Relaxed structures: Bi2Se2IBr

In Bi2Se2IBr, a fraction x of the I atoms was replaced by Cl. Every composition used one cell of 12 atoms with 2 of these sites, and the atoms and the lattice relaxed.

Bi2Se2IBr (Pm), relaxed in optPBE-vdW (VASP):
{"group": "Pm", "cell": {"a": 6.691, "b": 4.247, "c": 7.538, "beta": 90.88}, "sites": [["Bi", "1a", 0.9906, 0, 0.7751], ["Bi", "1b", 0.023, 0.5, 0.2234], ["Br", "1b", 0.2609, 0.5, 0.5952], ["I", "1a", 0.712, 0, 0.4068], ["Se", "1a", 0.2595, 0, 0.0735], ["Se", "1b", 0.754, 0.5, 0.926]]}

Bi4Se4IBr2Cl (Cm), relaxed in rVV10 (our DFT code):
{"group": "Cm", "cell": {"a": 12.648, "b": 8.423, "c": 9.715, "beta": 129.87}, "sites": [["Bi", "2a", 0.4788, 0, 0.2268], ["Bi", "2a", 0.48, 0.5, 0.2282], ["Bi", "4b", 0.2713, 0.248, 0.773], ["Br", "4b", 0.2161, 0.2561, 0.4075], ["Cl", "2a", 0.0497, 0, 0.5922], ["I", "2a", 0.0155, 0.5, 0.5904], ["Se", "2a", 0.4736, 0.5, 0.9263], ["Se", "2a", 0.4756, 0, 0.9278], ["Se", "4b", 0.2761, 0.2513, 0.0736]]}

Bi4Se4IBr2Cl (Cm), relaxed in optPBE-vdW (VASP):
{"group": "Cm", "cell": {"a": 13.158, "b": 8.408, "c": 9.858, "beta": 130.87}, "sites": [["Bi", "2a", 0.4811, 0, 0.2269], ["Bi", "2a", 0.4813, 0.5, 0.227], ["Bi", "4b", 0.2694, 0.2481, 0.7731], ["Br", "4b", 0.2114, 0.2541, 0.4067], ["Cl", "2a", 0.0549, 0, 0.5948], ["I", "2a", 0.0197, 0.5, 0.5908], ["Se", "2a", 0.4658, 0.5, 0.9246], ["Se", "2a", 0.4673, 0, 0.9249], ["Se", "4b", 0.2841, 0.2504, 0.0756]]}

Bi4Se4IBr2Cl (Cm), relaxed in HSE06+D3(BJ) (our DFT code):
{"group": "Cm", "cell": {"a": 12.399, "b": 8.2, "c": 9.497, "beta": 130.02}, "sites": [["Bi", "2a", 0.4788, 0.5, 0.2266], ["Bi", "2a", 0.4791, 0, 0.2262], ["Bi", "4b", 0.2716, 0.2478, 0.7736], ["Br", "4b", 0.2137, 0.2557, 0.4034], ["Cl", "2a", 0.0526, 0, 0.5999], ["I", "2a", 0.0174, 0.5, 0.5924], ["Se", "2a", 0.474, 0.5, 0.9302], ["Se", "2a", 0.4755, 0, 0.9297], ["Se", "4b", 0.2759, 0.2509, 0.0705]]}

Bi4Se4IBr2Cl (Cm), relaxed in LDA (CP2K):
{"group": "Cm", "cell": {"a": 12.345, "b": 8.195, "c": 9.461, "beta": 129.88}, "sites": [["Bi", "2a", 0.4788, 0, 0.2264], ["Bi", "2a", 0.4797, 0.5, 0.2287], ["Bi", "4b", 0.2711, 0.248, 0.7726], ["Br", "4b", 0.216, 0.2539, 0.4046], ["Cl", "2a", 0.0501, 0, 0.5971], ["I", "2a", 0.0159, 0.5, 0.5921], ["Se", "2a", 0.4749, 0.5, 0.929], ["Se", "2a", 0.4769, 0, 0.9281], ["Se", "4b", 0.2747, 0.2503, 0.0721]]}

Bi2Se2BrCl (Pm), relaxed in r2SCAN+D3(BJ) (our DFT code):
{"group": "Pm", "cell": {"a": 6.254, "b": 4.121, "c": 7.233, "beta": 90.17}, "sites": [["Bi", "1a", 0.984, 0, 0.7703], ["Bi", "1b", 0.0048, 0.5, 0.2316], ["Br", "1b", 0.2792, 0.5, 0.5854], ["Cl", "1a", 0.7433, 0, 0.4122], ["Se", "1a", 0.2595, 0, 0.0784], ["Se", "1b", 0.7292, 0.5, 0.922]]}

Bi2Se2BrCl (Pm), relaxed in rVV10 (our DFT code):
{"group": "Pm", "cell": {"a": 6.113, "b": 4.19, "c": 7.352, "beta": 90.2}, "sites": [["Bi", "1a", 0.982, 0, 0.7695], ["Bi", "1b", 0.006, 0.5, 0.2323], ["Br", "1b", 0.2877, 0.5, 0.5831], ["Cl", "1a", 0.7361, 0, 0.4145], ["Se", "1a", 0.2724, 0, 0.0794], ["Se", "1b", 0.7157, 0.5, 0.9212]]}

Bi2Se2BrCl (Pm), relaxed in optPBE-vdW (VASP):
{"group": "Pm", "cell": {"a": 6.342, "b": 4.181, "c": 7.355, "beta": 90.33}, "sites": [["Bi", "1a", 0.9837, 0, 0.7704], ["Bi", "1b", 0.005, 0.5, 0.2312], ["Br", "1b", 0.2781, 0.5, 0.5853], ["Cl", "1a", 0.7447, 0, 0.4126], ["Se", "1a", 0.2604, 0, 0.0789], ["Se", "1b", 0.7281, 0.5, 0.9215]]}

Bi2Se2BrCl (Pm), relaxed in HSE06+D3(BJ) (our DFT code):
{"group": "Pm", "cell": {"a": 6.023, "b": 4.082, "c": 7.168, "beta": 90.18}, "sites": [["Bi", "1a", 0.9825, 0, 0.7707], ["Bi", "1b", 0.006, 0.5, 0.2316], ["Br", "1b", 0.2861, 0.5, 0.587], ["Cl", "1a", 0.7364, 0, 0.4099], ["Se", "1a", 0.2689, 0, 0.0769], ["Se", "1b", 0.72, 0.5, 0.9239]]}
